Crystal record: Mg6AlGe (P4/mmm)

This crystal was derived from Mg6AlSn (P4/mmm) by replacing Sn by Ge.

The geometry is from r2SCAN (VASP, 500 eV cutoff) under symmetry constraints. Values from PBEsol (VASP), the machine-learned potential PET-OMat-S and LAK (VASP) follow a separate relaxation.

Computing times, on virtual CPUs of a shared Intel Xeon server
Method | k-points | One run
r2SCAN (VASP) | 8×8×4 | not given
r2SCAN (GPAW) | 8×8×4 | 2.4 min on 6 CPUs
PBEsol (VASP) | 8×8×4 | not given
OFR2 (VASP) | 8×8×4 | not given
LAK (VASP) | 8×8×4 | not given
HSE12 (VASP) | 8×8×4 | not given
HSE06 (VASP) | 8×8×4 | not given
PET-OMat-S | n/a | under 1 s on 1 CPU
One run is the wall time to compute the 8-atom cell from scratch, at fixed geometry with those k-points, plus any analysis of its bands, orbitals and charges, which differs between methods. HSE12 (VASP) takes its exact exchange from every second k-point along each axis. HSE06 (VASP) takes its exact exchange from every second k-point along each axis.

The density of states is a broadened average over interpolated bands, and can be 20% or more from the value at the Fermi level itself.

The crystal is tetragonal (P4/mmm). Its primitive cell in fractional coordinates:
a, b, c = 4.301, 4.301, 8.682 Å; α, β, γ = 90°, 90°, 90°
Mg 0 0 0
Mg 0 0 0.5
Mg 0 0.5 0.2515
Mg 0 0.5 0.7485
Mg 0.5 0 0.2515
Mg 0.5 0 0.7485
Al 0.5 0.5 0
Ge 0.5 0.5 0.5

Property | Method and value
Formation energy (eV/atom) | r2SCAN gives −0.039, PBEsol gives −0.053, PET-OMat-S gives −0.023, LAK gives 0.005
Volume per atom (Å³) | r2SCAN gives 20.08, PBEsol gives 20.15, PET-OMat-S gives 20.58, LAK gives 20.09
Bulk modulus (GPa) | PBEsol gives 48, PET-OMat-S gives 41
Density of states at E_F (states/eV per atom) | r2SCAN gives 0.40, PBEsol gives 0.42, LAK gives 0.39
Highest phonon at Γ (cm⁻¹) | PBEsol gives 275, PET-OMat-S gives 261

It has no band gap in r2SCAN. It has none in HSE12 or HSE06 either.

At 0 K, PBEsol finds no imaginary vibration at the zone centre.